Relaxed structures: InGaSe2

In InGaSe2, every Se atom was replaced by S or Te. Each began in the structure of InGaSe2, and the atoms and the lattice relaxed within its symmetry.

InGaSe2 (P3m1), relaxed in HSE06+D3 (VASP):
{"group": "P3m1", "cell": {"a": 3.885, "c": 16.771}, "sites": [["Ga", "1a", 0, 0, 0.582], ["Ga", "1b", "1/3", "2/3", 0.0812], ["In", "1a", 0, 0, 0.4256], ["In", "1b", "1/3", "2/3", 0.9248], ["Se", "1b", "1/3", "2/3", 0.3465], ["Se", "1b", "1/3", "2/3", 0.6476], ["Se", "1c", "2/3", "1/3", 0.1468], ["Se", "1c", "2/3", "1/3", 0.8456]]}

InGaSe2 (P3m1), relaxed in rev-vdW-DF2 (VASP):
{"group": "P3m1", "cell": {"a": 3.916, "c": 16.44}, "sites": [["Ga", "1a", 0, 0, 0.5841], ["Ga", "1b", "1/3", "2/3", 0.0832], ["In", "1a", 0, 0, 0.4239], ["In", "1b", "1/3", "2/3", 0.9231], ["Se", "1b", "1/3", "2/3", 0.3409], ["Se", "1b", "1/3", "2/3", 0.6528], ["Se", "1c", "2/3", "1/3", 0.152], ["Se", "1c", "2/3", "1/3", 0.84]]}

InGaSe2 (P3m1), relaxed in LDA (SIESTA):
{"group": "P3m1", "cell": {"a": 3.875, "c": 16.106}, "sites": [["Ga", "1a", 0, 0, 0.5844], ["Ga", "1b", "1/3", "2/3", 0.0833], ["In", "1a", 0, 0, 0.4238], ["In", "1b", "1/3", "2/3", 0.9227], ["Se", "1b", "1/3", "2/3", 0.3396], ["Se", "1b", "1/3", "2/3", 0.6544], ["Se", "1c", "2/3", "1/3", 0.1534], ["Se", "1c", "2/3", "1/3", 0.8384]]}

InGaS2 (P3m1), relaxed in HSE06+D3 (VASP):
{"group": "P3m1", "cell": {"a": 3.716, "c": 16.247}, "sites": [["Ga", "1a", 0, 0, 0.585], ["Ga", "1b", "1/3", "2/3", 0.0843], ["In", "1a", 0, 0, 0.4232], ["In", "1b", "1/3", "2/3", 0.9226], ["S", "1b", "1/3", "2/3", 0.3465], ["S", "1b", "1/3", "2/3", 0.6467], ["S", "1c", "2/3", "1/3", 0.146], ["S", "1c", "2/3", "1/3", 0.8458]]}

InGaS2 (P3m1), relaxed in rev-vdW-DF2 (VASP):
{"group": "P3m1", "cell": {"a": 3.738, "c": 15.897}, "sites": [["Ga", "1a", 0, 0, 0.5871], ["Ga", "1b", "1/3", "2/3", 0.0864], ["In", "1a", 0, 0, 0.4215], ["In", "1b", "1/3", "2/3", 0.9208], ["S", "1b", "1/3", "2/3", 0.3409], ["S", "1b", "1/3", "2/3", 0.6519], ["S", "1c", "2/3", "1/3", 0.1512], ["S", "1c", "2/3", "1/3", 0.8402]]}

InGaS2 (P3m1), relaxed in LDA (SIESTA):
{"group": "P3m1", "cell": {"a": 3.689, "c": 15.516}, "sites": [["Ga", "1a", 0, 0, 0.588], ["Ga", "1b", "1/3", "2/3", 0.0869], ["In", "1a", 0, 0, 0.421], ["In", "1b", "1/3", "2/3", 0.92], ["S", "1b", "1/3", "2/3", 0.3383], ["S", "1b", "1/3", "2/3", 0.6548], ["S", "1c", "2/3", "1/3", 0.1538], ["S", "1c", "2/3", "1/3", 0.8372]]}

InGaTe2 (P3m1), relaxed in HSE06+D3 (VASP):
{"group": "P3m1", "cell": {"a": 4.2, "c": 17.718}, "sites": [["Ga", "1a", 0, 0, 0.5776], ["Ga", "1b", "1/3", "2/3", 0.0765], ["In", "1a", 0, 0, 0.4296], ["In", "1b", "1/3", "2/3", 0.9286], ["Te", "1b", "1/3", "2/3", 0.3492], ["Te", "1b", "1/3", "2/3", 0.6457], ["Te", "1c", "2/3", "1/3", 0.1447], ["Te", "1c", "2/3", "1/3", 0.8481]]}

InGaTe2 (P3m1), relaxed in rev-vdW-DF2 (VASP):
{"group": "P3m1", "cell": {"a": 4.227, "c": 17.202}, "sites": [["Ga", "1a", 0, 0, 0.5804], ["Ga", "1b", "1/3", "2/3", 0.0793], ["In", "1a", 0, 0, 0.4274], ["In", "1b", "1/3", "2/3", 0.9263], ["Te", "1b", "1/3", "2/3", 0.3425], ["Te", "1b", "1/3", "2/3", 0.6519], ["Te", "1c", "2/3", "1/3", 0.151], ["Te", "1c", "2/3", "1/3", 0.8412]]}

InGaTe2 (P3m1), relaxed in r2SCAN+D3(BJ) (VASP):
{"group": "P3m1", "cell": {"a": 4.186, "c": 17.424}, "sites": [["Ga", "1a", 0, 0, 0.5787], ["Ga", "1b", "1/3", "2/3", 0.0775], ["In", "1a", 0, 0, 0.4291], ["In", "1b", "1/3", "2/3", 0.928], ["Te", "1b", "1/3", "2/3", 0.3462], ["Te", "1b", "1/3", "2/3", 0.6483], ["Te", "1c", "2/3", "1/3", 0.1472], ["Te", "1c", "2/3", "1/3", 0.845]]}

InGaTe2 (P3m1), relaxed in LDA (SIESTA):
{"group": "P3m1", "cell": {"a": 4.174, "c": 16.833}, "sites": [["Ga", "1a", 0, 0, 0.5807], ["Ga", "1b", "1/3", "2/3", 0.0794], ["In", "1a", 0, 0, 0.4272], ["In", "1b", "1/3", "2/3", 0.926], ["Te", "1b", "1/3", "2/3", 0.3414], ["Te", "1b", "1/3", "2/3", 0.6532], ["Te", "1c", "2/3", "1/3", 0.1522], ["Te", "1c", "2/3", "1/3", 0.8399]]}

InGaS2 (P3m1), held on the lattice of InGaSe2, relaxed in HSE06+D3 (VASP):
{"group": "P3m1", "cell": {"a": 3.885, "c": 16.771}, "sites": [["Ga", "1a", 0, 0, 0.5812], ["Ga", "1b", "1/3", "2/3", 0.0827], ["In", "1a", 0, 0, 0.4236], ["In", "1b", "1/3", "2/3", 0.9251], ["S", "1b", "1/3", "2/3", 0.3551], ["S", "1b", "1/3", "2/3", 0.6371], ["S", "1c", "2/3", "1/3", 0.1386], ["S", "1c", "2/3", "1/3", 0.8566]]}

InGaS2 (P3m1), held on the lattice of InGaSe2, relaxed in rev-vdW-DF2 (VASP):
{"group": "P3m1", "cell": {"a": 3.916, "c": 16.44}, "sites": [["Ga", "1a", 0, 0, 0.5821], ["Ga", "1b", "1/3", "2/3", 0.0864], ["In", "1a", 0, 0, 0.4203], ["In", "1b", "1/3", "2/3", 0.9246], ["S", "1b", "1/3", "2/3", 0.3482], ["S", "1b", "1/3", "2/3", 0.6409], ["S", "1c", "2/3", "1/3", 0.1452], ["S", "1c", "2/3", "1/3", 0.8525]]}

InGaS2 (P3m1), held on the lattice of InGaSe2, relaxed in r2SCAN+D3(BJ) (VASP):
{"group": "P3m1", "cell": {"a": 3.88, "c": 16.517}, "sites": [["Ga", "1a", 0, 0, 0.5817], ["Ga", "1b", "1/3", "2/3", 0.0847], ["In", "1a", 0, 0, 0.4221], ["In", "1b", "1/3", "2/3", 0.925], ["S", "1b", "1/3", "2/3", 0.3513], ["S", "1b", "1/3", "2/3", 0.639], ["S", "1c", "2/3", "1/3", 0.1419], ["S", "1c", "2/3", "1/3", 0.8542]]}

InGaS2 (P3m1), held on the lattice of InGaSe2, relaxed in LDA (SIESTA):
{"group": "P3m1", "cell": {"a": 3.875, "c": 16.11}, "sites": [["Ga", "1a", 0, 0, 0.5832], ["Ga", "1b", "1/3", "2/3", 0.0856], ["In", "1a", 0, 0, 0.4211], ["In", "1b", "1/3", "2/3", 0.9235], ["S", "1b", "1/3", "2/3", 0.3476], ["S", "1b", "1/3", "2/3", 0.6434], ["S", "1c", "2/3", "1/3", 0.1457], ["S", "1c", "2/3", "1/3", 0.85]]}
